Relaxed structures: Ce2N2Se

Films of Ce2N2Se with (11-20) faces were cut to different thicknesses. Each has the bulk's composition, and bare surfaces. The in-plane lattice was held at the bulk's, and all atoms relaxed.

Ce2N2Se (P-3m1), relaxed in HSE06:
{"group": "P-3m1", "cell": {"a": 3.9, "c": 6.916}, "sites": [["Ce", "2d", "1/3", "2/3", 0.2991], ["N", "2d", "1/3", "2/3", 0.6233], ["Se", "1a", 0, 0, 0]]}

Ce2N2Se (P-3m1), relaxed in PBEsol:
{"group": "P-3m1", "cell": {"a": 3.891, "c": 6.901}, "sites": [["Ce", "2d", "1/3", "2/3", 0.2955], ["N", "2d", "1/3", "2/3", 0.6249], ["Se", "1a", 0, 0, 0]]}

Ce2N2Se (P-3m1), relaxed in r2SCAN:
{"group": "P-3m1", "cell": {"a": 3.929, "c": 6.984}, "sites": [["Ce", "2d", "1/3", "2/3", 0.2972], ["N", "2d", "1/3", "2/3", 0.6239], ["Se", "1a", 0, 0, 0]]}

The (11-20) surface of Ce2N2Se (P-3m1), 3.9 Å film, relaxed in HSE06:
10
Lattice="6.9156 0 0 0 6.7555 0 0 0 14.9458" pbc="T T F"
Se 0 3.378 6.315
N 2.622 1.037 6.674
Ce 4.865 1.074 6.747
Ce 2.051 5.681 6.747
N 4.293 5.718 6.674
Ce 2.051 2.303 8.198
Ce 4.865 4.452 8.198
N 4.293 2.341 8.272
N 2.622 4.415 8.272
Se 0 0 8.63

The (11-20) surface of Ce2N2Se (P-3m1), 3.9 Å film, relaxed in PBEsol:
10
Lattice="6.9011 0 0 0 6.7401 0 0 0 14.9458" pbc="T T F"
Se 0 3.37 6.385
N 2.629 1.035 6.654
Ce 4.859 1.071 6.703
Ce 2.042 5.669 6.703
N 4.272 5.705 6.654
Ce 2.042 2.299 8.243
Ce 4.859 4.441 8.243
N 4.272 2.335 8.292
N 2.629 4.405 8.292
Se 0 0 8.561

The (11-20) surface of Ce2N2Se (P-3m1), 3.9 Å film, relaxed in r2SCAN:
10
Lattice="6.9838 0 0 0 6.8061 0 0 0 14.9458" pbc="T T F"
Se 0 3.403 6.343
N 2.661 1.042 6.658
Ce 4.913 1.072 6.72
Ce 2.07 5.734 6.72
N 4.323 5.764 6.658
Ce 2.07 2.331 8.225
Ce 4.913 4.475 8.225
N 4.323 2.361 8.288
N 2.661 4.445 8.288
Se 0 0 8.603

The (11-20) surface of Ce2N2Se (P-3m1), 5.8 Å film, relaxed in HSE06:
15
Lattice="6.9156 0 0 0 6.7555 0 0 0 16.8916" pbc="T T F"
Se 0 3.378 6.347
Ce 4.747 1.094 6.624
Ce 2.169 5.662 6.624
N 2.639 1.015 6.667
N 4.277 5.74 6.667
Se 0 0 8.446
N 4.343 2.232 8.446
Ce 1.953 2.259 8.446
N 2.572 4.523 8.446
Ce 4.963 4.496 8.446
N 2.639 1.015 10.224
N 4.277 5.74 10.224
Ce 4.747 1.094 10.268
Ce 2.169 5.662 10.268
Se 0 3.378 10.544

The (11-20) surface of Ce2N2Se (P-3m1), 5.8 Å film, relaxed in PBEsol:
15
Lattice="6.9011 0 0 0 6.7401 0 0 0 16.8916" pbc="T T F"
Se 0 3.37 6.379
Ce 4.772 1.094 6.613
Ce 2.129 5.646 6.613
N 2.622 1.009 6.667
N 4.279 5.731 6.667
Se 0 0 8.446
N 4.339 2.22 8.446
Ce 1.943 2.251 8.446
N 2.562 4.52 8.446
Ce 4.958 4.489 8.446
N 2.622 1.009 10.225
N 4.279 5.731 10.225
Ce 4.772 1.094 10.279
Ce 2.129 5.646 10.279
Se 0 3.37 10.513

The (11-20) surface of Ce2N2Se (P-3m1), 5.8 Å film, relaxed in r2SCAN:
15
Lattice="6.9838 0 0 0 6.8061 0 0 0 16.8916" pbc="T T F"
Se 0 3.403 6.34
Ce 4.812 1.102 6.605
Ce 2.172 5.704 6.605
N 2.658 1.016 6.66
N 4.326 5.791 6.66
Se 0 0 8.446
N 4.391 2.244 8.446
Ce 1.966 2.276 8.446
Ce 5.018 4.53 8.446
N 2.593 4.562 8.446
N 2.658 1.016 10.232
N 4.326 5.791 10.232
Ce 4.812 1.102 10.286
Ce 2.172 5.704 10.286
Se 0 3.403 10.551

The (11-20) surface of Ce2N2Se (P-3m1), 7.8 Å film, relaxed in HSE06:
20
Lattice="6.9156 0 0 0 6.7555 0 0 0 18.8374" pbc="T T F"
Se 0 3.378 6.345
N 2.659 1.036 6.672
Ce 4.782 1.098 6.663
Ce 2.133 5.657 6.663
N 4.256 5.72 6.672
Se 0 0 8.419
N 4.346 2.242 8.435
Ce 2.021 2.265 8.368
N 2.57 4.514 8.435
Ce 4.895 4.49 8.368
N 2.57 1.136 10.403
Se 0 3.378 10.418
N 4.346 5.619 10.403
Ce 4.895 1.113 10.47
Ce 2.021 5.643 10.47
Ce 2.133 2.279 12.174
N 4.256 2.342 12.165
N 2.659 4.414 12.165
Ce 4.782 4.476 12.174
Se 0 0 12.493

The (11-20) surface of Ce2N2Se (P-3m1), 7.8 Å film, relaxed in PBEsol:
20
Lattice="6.9011 0 0 0 6.7401 0 0 0 18.8374" pbc="T T F"
Se 0 3.37 6.394
Ce 4.798 1.094 6.642
Ce 2.104 5.646 6.642
N 2.641 1.021 6.667
N 4.26 5.719 6.667
Se 0 0 8.415
N 4.338 2.231 8.443
Ce 2.001 2.259 8.391
N 2.563 4.509 8.443
Ce 4.9 4.482 8.391
N 2.563 1.139 10.394
Ce 4.9 1.112 10.447
Se 0 3.37 10.423
Ce 2.001 5.629 10.447
N 4.338 5.601 10.394
Ce 2.104 2.276 12.195
N 4.26 2.349 12.17
N 2.641 4.391 12.17
Ce 4.798 4.464 12.195
Se 0 0 12.443

The (11-20) surface of Ce2N2Se (P-3m1), 7.8 Å film, relaxed in r2SCAN:
20
Lattice="6.9838 0 0 0 6.8061 0 0 0 18.8374" pbc="T T F"
Se 0 3.403 6.339
Ce 4.843 1.102 6.631
Ce 2.141 5.704 6.631
N 2.679 1.032 6.653
N 4.305 5.774 6.653
Se 0 0 8.406
Ce 2.032 2.284 8.371
N 4.388 2.256 8.43
Ce 4.951 4.522 8.371
N 2.595 4.55 8.43
N 2.595 1.147 10.407
Se 0 3.403 10.432
N 4.388 5.659 10.407
Ce 4.951 1.119 10.467
Ce 2.032 5.687 10.467
Ce 2.141 2.301 12.206
N 4.305 2.371 12.185
N 2.679 4.435 12.185
Ce 4.843 4.505 12.206
Se 0 0 12.499
